Relaxed structures: Co2Pt4Ni3

In Co2Pt4Ni3, every Pt atom was replaced by Fe or Pd. Each began in the structure of Co2Pt4Ni3, and the atoms and the lattice relaxed within its symmetry.

Co2Pt4Ni3 (C2/m), spin-polarized, relaxed in PBEsol (VASP):
{"group": "C2/m", "cell": {"a": 13.53, "b": 2.654, "c": 7.067, "beta": 115.6}, "sites": [["Co", "4i", 0.174, 0.5, 0.9935], ["Ni", "2a", 0, 0, 0], ["Ni", "4i", 0.1489, 0, 0.6768], ["Pt", "4i", 0.0134, 0.5, 0.3218], ["Pt", "4i", 0.1877, 0, 0.3144]]}

Co2Pd4Ni3 (C2/m), spin-polarized, relaxed in r2SCAN (VASP):
{"group": "C2/m", "cell": {"a": 13.561, "b": 2.663, "c": 7.123, "beta": 115.94}, "sites": [["Co", "4i", 0.174, 0.5, 0.9913], ["Ni", "2a", 0, 0, 0], ["Ni", "4i", 0.1481, 0, 0.6764], ["Pd", "4i", 0.0153, 0.5, 0.3246], ["Pd", "4i", 0.1897, 0, 0.3157]]}

Co2Fe4Ni3 (C2/m), held on the lattice of Co2Pt4Ni3, spin-polarized, relaxed in PBEsol (VASP):
{"group": "C2/m", "cell": {"a": 13.53, "b": 2.654, "c": 7.067, "beta": 115.59}, "sites": [["Co", "4i", 0.1697, 0.5, 0.9991], ["Fe", "4i", 0.0272, 0.5, 0.3326], ["Fe", "4i", 0.1952, 0, 0.3254], ["Ni", "2a", 0, 0, 0], ["Ni", "4i", 0.1415, 0, 0.6714]]}
